Computed properties of LiCu3In2 (P63/mmc)

This crystal was derived from LiCu3Sn2 (P-3m1; itself made from SnCu by substitution) by replacing Sn by In, then rearranging the Li and In atoms into a pattern of space group P63/mmc.

Method
The geometry is from PBE (VASP, 520 eV cutoff) under symmetry constraints. Values from the machine-learned potential MACE-MPA-0 follow a separate relaxation.

Computing times, on virtual CPUs of a shared server
Method | k-points | One run
PBE (VASP) | 8×8×2 | not given
r2SCAN (GPAW) | 8×8×2 | 10 min on 8 CPUs
MACE-MPA-0 | n/a | under 1 s on 1 CPU
One run is the wall time to compute the 12-atom cell from scratch, at fixed geometry with those k-points, plus any analysis of its bands, orbitals and charges, which differs between methods.

The density of states is a broadened average over interpolated bands, and can be 20% or more from the value at the Fermi level itself. The k-mesh alone can make changes of about 3% in the density of states, so its trend here is hardly resolved.

Properties
Method | Formation energy (eV/atom) | Volume per atom (Å³) | Bulk modulus (GPa) | Density of states within 0.4 eV of E_F (states/eV per atom)
PBE | 0.065 | 18.88 | n/a | 0.37
MACE-MPA-0 | 0.066 | 18.74 | 54 | n/a

It has no band gap in PBE.

Stability
At 0 K, MACE-MPA-0 finds no imaginary vibration in a supercell of 48 atoms. In PBE it is unstable against its elements.

Structure
Hexagonal, P63/mmc (No. 194), with a = 4.275 Å, c = 14.314 Å
Li 2c (1/3, 2/3, 1/4)
In 4f (2/3, 1/3, 0.0902)
Cu 2a (0, 0, 0), 4e (0, 0, 0.1678)